Relaxed structures: C3H12AlN

In C3H12AlN at 3 GPa, every Al atom was replaced by B, In or Tl. Each began in the structure of C3H12AlN, and the atoms and the lattice relaxed at 3 GPa within its symmetry.

C3H12AlN (R3m), at 3 GPa, relaxed in PBEsol+D3(BJ)+SOC (our DFT code):
{"group": "R3m", "cell": {"a": 8.54, "c": 6.009}, "sites": [["Al", "3a", 0, 0, 0.7926], ["C", "9b", 0.0931, 0.1863, 0.2004], ["H", "9b", 0.0929, 0.1858, 0.3842], ["H", "9b", 0.211, 0.1055, 0.7375], ["H", "18c", 0.0232, 0.2573, 0.1416], ["N", "3a", 0, 0, 0.1179]]}

C3H12AlN (R3m), at 3 GPa, relaxed in SCAN+rVV10 (VASP):
{"group": "R3m", "cell": {"a": 8.616, "c": 6.093}, "sites": [["Al", "3a", 0, 0, 0.7979], ["C", "9b", 0.0927, 0.1853, 0.2], ["H", "9b", 0.0921, 0.1842, 0.3792], ["H", "9b", 0.2067, 0.1034, 0.7403], ["H", "18c", 0.0238, 0.2547, 0.1422], ["N", "3a", 0, 0, 0.1173]]}

C3H12BN (R3m), at 3 GPa, relaxed in HSE06+D3 (VASP):
{"group": "R3m", "cell": {"a": 8.33, "c": 5.52}, "sites": [["B", "3a", 0, 0, 0.8171], ["C", "9b", 0.0955, 0.1909, 0.1963], ["H", "9b", 0.0949, 0.1897, 0.3935], ["H", "9b", 0.1603, 0.0801, 0.7522], ["H", "18c", 0.024, 0.261, 0.1299], ["N", "3a", 0, 0, 0.1044]]}

C3H12BN (R3m), at 3 GPa, relaxed in rVV10 (Quantum ESPRESSO):
{"group": "R3m", "cell": {"a": 8.35, "c": 5.571}, "sites": [["B", "3a", 0, 0, 0.8146], ["C", "9b", 0.0965, 0.193, 0.1968], ["H", "9b", 0.0955, 0.191, 0.3941], ["H", "9b", 0.1611, 0.0806, 0.7508], ["H", "18c", 0.0242, 0.2635, 0.1306], ["N", "3a", 0, 0, 0.1036]]}

C3H12BN (R3m), at 3 GPa, relaxed in r2SCAN+D3(BJ) (our DFT code):
{"group": "R3m", "cell": {"a": 8.322, "c": 5.549}, "sites": [["B", "3a", 0, 0, 0.8163], ["C", "9b", 0.0958, 0.1917, 0.1962], ["H", "9b", 0.0945, 0.1889, 0.3923], ["H", "9b", 0.1606, 0.0803, 0.7526], ["H", "18c", 0.024, 0.2616, 0.1306], ["N", "3a", 0, 0, 0.1033]]}

C3H12BN (R3m), at 3 GPa, relaxed in PBEsol+D3(BJ)+SOC (our DFT code):
{"group": "R3m", "cell": {"a": 8.228, "c": 5.461}, "sites": [["B", "3a", 0, 0, 0.8136], ["C", "9b", 0.0966, 0.1932, 0.1972], ["H", "9b", 0.095, 0.1901, 0.3988], ["H", "9b", 0.1638, 0.0819, 0.7474], ["H", "18c", 0.0234, 0.265, 0.13], ["N", "3a", 0, 0, 0.103]]}

C3H12BN (R3m), at 3 GPa, relaxed in SCAN+rVV10 (VASP):
{"group": "R3m", "cell": {"a": 8.285, "c": 5.525}, "sites": [["B", "3a", 0, 0, 0.8158], ["C", "9b", 0.0963, 0.1925, 0.1965], ["H", "9b", 0.0947, 0.1895, 0.3937], ["H", "9b", 0.1614, 0.0807, 0.7514], ["H", "18c", 0.0239, 0.2627, 0.1305], ["N", "3a", 0, 0, 0.1031]]}

C3H12InN (R3m), at 3 GPa, relaxed in HSE06+D3 (VASP):
{"group": "R3m", "cell": {"a": 8.747, "c": 6.569}, "sites": [["C", "9b", 0.0907, 0.1813, 0.1994], ["H", "9b", 0.0917, 0.1834, 0.366], ["H", "9b", 0.2211, 0.4422, 0.4159], ["H", "18c", 0.0235, 0.2503, 0.1459], ["In", "3a", 0, 0, 0.7813], ["N", "3a", 0, 0, 0.1258]]}

C3H12InN (R3m), at 3 GPa, relaxed in rVV10 (Quantum ESPRESSO):
{"group": "R3m", "cell": {"a": 8.726, "c": 6.581}, "sites": [["C", "9b", 0.0918, 0.1836, 0.1993], ["H", "9b", 0.0924, 0.1847, 0.3674], ["H", "9b", 0.2194, 0.4387, 0.4172], ["H", "18c", 0.0236, 0.2535, 0.1458], ["In", "3a", 0, 0, 0.7754], ["N", "3a", 0, 0, 0.1245]]}

C3H12InN (R3m), at 3 GPa, relaxed in r2SCAN+D3(BJ) (our DFT code):
{"group": "R3m", "cell": {"a": 8.752, "c": 6.5}, "sites": [["C", "9b", 0.0908, 0.1816, 0.2001], ["H", "9b", 0.0912, 0.1823, 0.3684], ["H", "9b", 0.2211, 0.4421, 0.414], ["H", "18c", 0.0235, 0.2504, 0.1463], ["In", "3a", 0, 0, 0.7769], ["N", "3a", 0, 0, 0.1246]]}

C3H12InN (R3m), at 3 GPa, relaxed in PBEsol+D3(BJ)+SOC (our DFT code):
{"group": "R3m", "cell": {"a": 8.586, "c": 6.427}, "sites": [["C", "9b", 0.0921, 0.1843, 0.1995], ["H", "9b", 0.0921, 0.1842, 0.3719], ["H", "9b", 0.2186, 0.4372, 0.4137], ["H", "18c", 0.0229, 0.2556, 0.1456], ["In", "3a", 0, 0, 0.7738], ["N", "3a", 0, 0, 0.1235]]}

C3H12InN (R3m), at 3 GPa, relaxed in SCAN+rVV10 (VASP):
{"group": "R3m", "cell": {"a": 8.716, "c": 6.481}, "sites": [["C", "9b", 0.0912, 0.1824, 0.2001], ["H", "9b", 0.0913, 0.1827, 0.3691], ["H", "9b", 0.2208, 0.4415, 0.4137], ["H", "18c", 0.0233, 0.2515, 0.1461], ["In", "3a", 0, 0, 0.7772], ["N", "3a", 0, 0, 0.1243]]}

C3H12TlN (R3m), at 3 GPa, relaxed in HSE06+D3 (VASP):
{"group": "R3m", "cell": {"a": 8.713, "c": 6.69}, "sites": [["C", "9b", 0.0909, 0.1817, 0.1991], ["H", "9b", 0.0925, 0.1849, 0.3629], ["H", "9b", 0.2195, 0.439, 0.4213], ["H", "18c", 0.0234, 0.2509, 0.1464], ["N", "3a", 0, 0, 0.1282], ["Tl", "3a", 0, 0, 0.7701]]}

C3H12TlN (R3m), at 3 GPa, relaxed in rVV10 (Quantum ESPRESSO):
{"group": "R3m", "cell": {"a": 8.7, "c": 6.693}, "sites": [["C", "9b", 0.092, 0.1839, 0.1991], ["H", "9b", 0.0933, 0.1865, 0.3647], ["H", "9b", 0.2174, 0.4347, 0.4224], ["H", "18c", 0.0235, 0.2538, 0.1462], ["N", "3a", 0, 0, 0.1274], ["Tl", "3a", 0, 0, 0.7634]]}

C3H12TlN (R3m), at 3 GPa, relaxed in r2SCAN+D3(BJ) (our DFT code):
{"group": "R3m", "cell": {"a": 8.72, "c": 6.609}, "sites": [["C", "9b", 0.091, 0.1819, 0.1998], ["H", "9b", 0.092, 0.184, 0.3657], ["H", "9b", 0.2194, 0.4388, 0.4193], ["H", "18c", 0.0233, 0.2509, 0.1467], ["N", "3a", 0, 0, 0.1273], ["Tl", "3a", 0, 0, 0.7647]]}

C3H12TlN (R3m), at 3 GPa, relaxed in PBEsol+D3(BJ)+SOC (our DFT code):
{"group": "R3m", "cell": {"a": 8.534, "c": 6.541}, "sites": [["C", "9b", 0.0926, 0.1851, 0.1992], ["H", "9b", 0.0931, 0.1861, 0.369], ["H", "9b", 0.2171, 0.4343, 0.419], ["H", "18c", 0.0228, 0.2568, 0.146], ["N", "3a", 0, 0, 0.1261], ["Tl", "3a", 0, 0, 0.763]]}

C3H12TlN (R3m), at 3 GPa, relaxed in SCAN+rVV10 (VASP):
{"group": "R3m", "cell": {"a": 8.663, "c": 6.574}, "sites": [["C", "9b", 0.0916, 0.1831, 0.1999], ["H", "9b", 0.0923, 0.1846, 0.3669], ["H", "9b", 0.2192, 0.4384, 0.4189], ["H", "18c", 0.0232, 0.2525, 0.1465], ["N", "3a", 0, 0, 0.1269], ["Tl", "3a", 0, 0, 0.7641]]}
